Cu2GaAlTe4 (I-42m)

Cu2GaAlTe4 was modelled from Cu2InAlTe4 (I-42m) by replacing In by Ga.

Method
We optimised the atoms and lattice with plane-wave r2SCAN in our DFT code, keeping the symmetry. We then ran the hybrid HSE06 (VASP) on the result.

Computing times, on virtual CPUs of a shared AMD EPYC server
Method | k-points | One run
r2SCAN (our DFT code) | 6×6×6 | 87 s on 1 CPU
r2SCAN+D3(BJ)-ATM (our DFT code) | 6×6×6 | 44 s on 1 CPU
TASK (GPAW) | 6×6×6 | not given
HSE06 (VASP) | 3×3×3 | not given
HISS+SOC (our DFT code) | 3×3×3 | 3.5 min on 4 CPUs
One run is the wall time to compute the 8-atom cell from scratch, at fixed geometry with those k-points, plus any analysis of its bands, orbitals and charges, which differs between methods.

Spin-orbit coupling is left out of the properties listed below, though the crystal holds Te. For the thermal conductivity, force constants were fitted to randomly displaced supercells, with k-meshes of their own, for the phonons' Boltzmann equation with three-phonon, four-phonon and isotope scattering. The crystal is perfect, ordered and at its 0 K volume, and conduction and scattering by electrons are left out. With r2SCAN or PBEsol, half of about 90 measured crystals came within a fifth and nine in ten within a factor of 2, not counting the softest and most anharmonic, for which no value is given. A random alloy can conduct several times less than an ordered one, and tens of times less if its masses differ widely. A learned potential lacks long-range dipole forces, and is typically 10 to 25% from DFT.

Structure
data_Cu2GaAlTe4
_symmetry_space_group_name_H-M 'I-42m'
_symmetry_Int_Tables_number 121
_cell_length_a 6.01
_cell_length_b 6.01
_cell_length_c 12.114
_cell_angle_alpha 90
_cell_angle_beta 90
_cell_angle_gamma 90
loop_
_atom_site_label
_atom_site_fract_x
_atom_site_fract_y
_atom_site_fract_z
Al1 0 0 0.5
Cu1 0 0.5 0.25
Ga1 0 0 0
Te1 0.2506 0.2506 0.1314

Properties
Property | r2SCAN | HSE06
Band gap (eV) | 0.50 | 1.05
Formation energy (eV/atom) | −0.377 | n/a
Volume per atom (Å³) | 27.35 | n/a
Mean lattice thermal conductivity at 300 K (W/(m K)) | 12.10 | n/a

In r2SCAN the gap is indirect; the valence edge is mainly Te p and Cu d. The machine-learned potential PET-OMAD-S+D3(BJ) disagrees on the formation energy, giving −0.156 eV/atom. Local-orbital PBEsol in the program CP2K disagrees on the band gap, giving 0.08 eV.

Experiment
A sample of this composition has been made, with a cell that fits I-42d (Kassaa et al., 2022).

Stability
At 0 K, r2SCAN finds no imaginary vibration at the zone centre.